Relaxed structures: CsGaS2

Films of CsGaS2 with (001) faces were cut to different thicknesses. Each has the bulk's composition, and bare surfaces. The in-plane lattice was held at the bulk's, and all atoms relaxed.

The (001) surface of CsGaS2 (C2/c), 5.5 Å film, relaxed in PBE (GPAW):
8
Lattice="7.3026 -0.0001 0 -3.2092 6.5597 0 0 0 17.4734" pbc="T T F"
S 1.913 6.247 6.907
Cs 4.124 3.222 7.063
Ga 6.819 0.501 7.922
S 0.501 2.553 7.914
Ga 1.72 1.48 9.552
S -2.474 5.988 9.56
Cs 1.206 5.318 10.41
S 3.416 2.294 10.566

The (001) surface of CsGaS2 (C2/c), 8.3 Å film, relaxed in PBE (GPAW):
12
Lattice="7.3026 -0.0001 0 -3.2092 6.5597 0 0 0 20.2406" pbc="T T F"
S 2.388 6.16 6.453
Cs 3.973 2.954 7.087
Ga -0.104 0.405 7.624
S 0.35 2.551 8.208
S -2.124 5.818 9.235
Ga 1.051 1.408 10.12
Cs 1.408 5.743 10.12
S 2.997 2.323 11.005
S -0.283 1.536 12.033
Ga 1.444 2.886 12.617
Cs -2.262 4.664 13.153
S 1.464 4.679 13.787

The (001) surface of CsGaS2 (C2/c), 11.1 Å film, relaxed in PBE (GPAW):
16
Lattice="7.3026 -0.0001 0 -3.2092 6.5597 0 0 0 23.0077" pbc="T T F"
S 2.213 6.258 6.477
Cs 3.874 3.031 7.079
Ga 7.039 0.494 7.633
S 0.273 2.636 8.158
S -2.336 5.901 9.265
Ga 0.916 1.524 10.115
Cs 1.3 5.593 10.082
S 2.924 2.203 11.021
S -0.452 1.759 11.987
Ga 1.556 2.438 12.893
Cs -2.037 4.929 12.926
S 1.599 4.62 13.743
S 2.199 1.325 14.849
Ga 2.736 3.467 15.374
Cs 5.9 0.931 15.928
S 4.352 4.263 16.531

The (001) surface of CsGaS2 (C2/c), 13.8 Å film, relaxed in PBE (GPAW):
20
Lattice="7.3026 -0.0001 0 -3.2092 6.5597 0 0 0 25.7749" pbc="T T F"
S 2.286 6.183 6.507
Cs 3.944 2.968 7.102
Ga -0.184 0.435 7.643
S 0.328 2.585 8.165
S -2.208 5.857 9.253
Ga 1.015 1.479 10.107
Cs 1.356 5.571 10.108
S 3.017 2.233 10.979
S -0.324 1.633 12
Ga 1.685 2.389 12.887
Cs -2.191 4.807 12.887
S 1.481 4.526 13.775
S 2.41 1.261 14.796
Cs 5.984 1.285 15.667
Ga 2.207 3.391 15.668
S 4.161 4.361 16.522
S 0.912 3.522 17.61
Ga 2.619 4.926 18.132
Cs 2.157 0.105 18.673
S 5.843 0.181 19.268
